Crystal record: SrPdAl (P-62m)

This crystal was modelled from SrPdIn (P-62m) by replacing In by Al.

How was it computed?
Our DFT code relaxed the cell in PBEsol, with our DFT code's soft PAW datasets, plane waves to 420 eV, Gaussian smearing of 0.1 eV. A copy was also relaxed with the machine-learned potential PET-OMat-S, r2SCAN (our DFT code) and MS0 (VASP).

Computing times, on virtual CPUs of a shared AMD EPYC server
Method | k-points | One run
PBEsol (our DFT code) | 5×5×7 | 18 s on 1 CPU
r2SCAN (our DFT code) | 5×5×7 | 30 s on 1 CPU
MS0 (VASP) | 5×5×7 | not given
PET-OMat-S | n/a | under 1 s on 1 CPU
One run is the wall time to compute the 9-atom cell from scratch, at fixed geometry with those k-points, plus any analysis of its bands, orbitals and charges, which differs between methods.

MS0 is the first meta-GGA “made simple”. The density of states is a broadened average over interpolated bands, and can be 20% or more from the value at the Fermi level itself.

Where are the atoms?
The crystal is hexagonal (P-62m). Its primitive cell in extended XYZ format, in Å:
9
Lattice="7.1399 0 0 -3.57 6.1834 0 0 0 4.4198" pbc="T T T"
Sr -2.064 3.575 0
Sr 4.128 0 0
Sr 1.506 2.608 0
Pd 0 0 0
Pd 3.57 2.061 2.21
Pd 0 4.122 2.21
Al -0.812 1.406 2.21
Al 1.623 0 2.21
Al 2.758 4.777 2.21

What does the calculation predict?
Property | PBEsol | PET-OMat-S | r2SCAN | MS0
Formation energy (eV/atom) | −0.564 | −0.574 | −0.592 | −0.562
Volume per atom (Å³) | 21.68 | 22.76 | 22.43 | 22.45
Bulk modulus (GPa) | 65 | 57 | 62 | n/a
Density of states at E_F (states/eV per atom) | 0.56 | n/a | 0.52 | 0.54
Shear modulus (GPa) | 24 | 19 | 19 | n/a
Debye temperature from elasticity (K) | 249 | 221 | 222 | n/a
Highest phonon at Γ (cm⁻¹) | 286 | 259 | 293 | n/a

It has no band gap in PBEsol.

What is known of its stability?
At 0 K, PBEsol finds no imaginary vibration at the zone centre.